Orthorhombic NaLiB2Br8 from first principles

NaLiB2Br8 was built from NaLiB2F8 (Amm2; itself made from NaBF4 by substitution) by replacing F by Br.

Structure relaxed by PBEsol in the program VASP. Also run on that structure: the hybrid HSE06@PBE (GPAW). Relaxed separately: the machine-learned potential PET-MAD-S 1.6.

Computing times, on virtual CPUs of a shared server
Method | k-points | One run
PBEsol (VASP) | 3×5×5 | not given
HSE06@PBE (GPAW) | 2×3×3 | 2.8 min on 4 CPUs
PET-MAD-S 1.6 | n/a | under 1 s on 1 CPU
One run is the wall time to compute the 12-atom cell from scratch, at fixed geometry with those k-points, plus any analysis of its bands, orbitals and charges, which differs between methods.

The cell's proportions changed by 57% as it relaxed. A machine-learned potential finds that this structure, once disturbed, distorts and gains at least 11 meV per atom. The formation energy's elemental references include the Br2 molecule.

The crystal is orthorhombic (Amm2). Its primitive cell in extended XYZ format, in Å:
12
Lattice="0 -10.9344 0 -3.3577 0 5.1542 -3.3577 0 -5.1542" pbc="T T T"
Li -2.609 0 0
B -0.762 -5.467 0
B -5.961 0 0
Br -1.889 -3.785 0
Br -4.735 -9.317 0
Br -1.889 -7.149 0
Br -4.735 -1.618 0
Br -3.819 0 -3.539
Br -2.981 -5.467 3.483
Br -3.819 0 3.539
Br -2.981 -5.467 -3.483
Na -4.111 -5.467 0

At 0 K, PET-MAD-S 1.6 finds it unstable, with imaginary vibration at the zone centre (down to 39i cm⁻¹).

Property | Method and value
Band gap (eV) | PBEsol gives 4.48, HSE06@PBE gives 5.80
Formation energy (eV/atom) | PBEsol gives −0.957, PET-MAD-S 1.6 gives −1.066
Volume per atom (Å³) | PBEsol gives 31.54, PET-MAD-S 1.6 gives 32.21
Harmonic-mean hole mass (m_e) | PBEsol gives 4.15

In PBEsol the gap is nearly direct; the valence edge is mainly Br p. In Quantum ESPRESSO, PBEsol gives a harmonic-mean hole mass of 3.42 m_e.